Crystal record: Ti4Ir7Ge6 (Im-3m)

This crystal was modelled from Ti4Co7Ge6 (Im-3m) by replacing Co by Ir.

We optimised the atoms and lattice with plane-wave PBEsol in Quantum ESPRESSO, keeping the symmetry. We then ran r2SCAN (VASP) on the result. For comparison we relaxed it with the machine-learned potential PET-OMat-S.

Computing times, on virtual CPUs of a shared server
Method | k-points | One run
PBEsol (Quantum ESPRESSO) | 6×6×6 | 3.7 min on 8 CPUs
r2SCAN (VASP) | 6×6×6 | not given
PET-OMat-S | n/a | under 1 s on 1 CPU
One run is the wall time to compute the 17-atom cell from scratch, at fixed geometry with those k-points, plus any analysis of its bands, orbitals and charges, which differs between methods.

The density of states is a broadened average over interpolated bands, and can be 20% or more from the value at the Fermi level itself.

Formation energy (eV/atom): PBEsol gives −0.634, PET-OMat-S gives −0.584
Volume per atom (Å³): PBEsol gives 14.96, PET-OMat-S gives 15.47
Bulk modulus (GPa): PET-OMat-S gives 195
Density of states within 0.4 eV of E_F (states/eV per atom): PBEsol gives 0.56, r2SCAN gives 0.48

It has no band gap in PBEsol, and the states at the Fermi level are mainly Ti d and Ir d.

At 0 K, PET-OMat-S finds it unstable, with imaginary vibration at the zone centre (down to 68i cm⁻¹).

The crystal is cubic (Im-3m). Its primitive cell in POSCAR format:
Ti4Ir7Ge6
1.0
-3.9909 3.9909 3.9909
3.9909 -3.9909 3.9909
3.9909 3.9909 -3.9909
Ti Ir Ge
4 7 6
Direct
0.5 0 0
0 0 0.5
0 0.5 0
0.5 0.5 0.5
0 0 0
0.25 0.5 0.75
0.75 0.5 0.25
0.75 0.25 0.5
0.25 0.75 0.5
0.5 0.75 0.25
0.5 0.25 0.75
0.3097 0 0.3097
0.6903 0 0.6903
0.3097 0.3097 0
0.6903 0.6903 0
0 0.3097 0.3097
0 0.6903 0.6903